Relaxed structures: Sc2PdZn

In Sc2PdZn, every Sc atom was replaced by Zr or Hf. Each began in the structure of Sc2PdZn, and the atoms and the lattice relaxed within its symmetry.

Sc2PdZn (Fm-3m), relaxed in rev-vdW-DF2 (CP2K):
{"group": "Fm-3m", "cell": {"a": 6.622}, "sites": [["Pd", "4b", 0, 0, 0.5], ["Sc", "8c", 0.25, 0.25, 0.25], ["Zn", "4a", 0, 0, 0]]}

Zr2PdZn (Fm-3m), unstable to distortion according to a learned potential, relaxed in rev-vdW-DF2 (CP2K):
{"group": "Fm-3m", "cell": {"a": 6.688}, "sites": [["Pd", "4b", 0, 0, 0.5], ["Zn", "4a", 0, 0, 0], ["Zr", "8c", 0.25, 0.25, 0.25]]}

Hf2PdZn (Fm-3m), unstable to distortion according to a learned potential, relaxed in r2SCAN (GPAW):
{"group": "Fm-3m", "cell": {"a": 6.617}, "sites": [["Hf", "8c", 0.25, 0.25, 0.25], ["Pd", "4b", 0, 0, 0.5], ["Zn", "4a", 0, 0, 0]]}

Hf2PdZn (Fm-3m), unstable to distortion according to a learned potential, relaxed in rev-vdW-DF2 (CP2K):
{"group": "Fm-3m", "cell": {"a": 6.617}, "sites": [["Hf", "8c", 0.25, 0.25, 0.25], ["Pd", "4b", 0, 0, 0.5], ["Zn", "4a", 0, 0, 0]]}
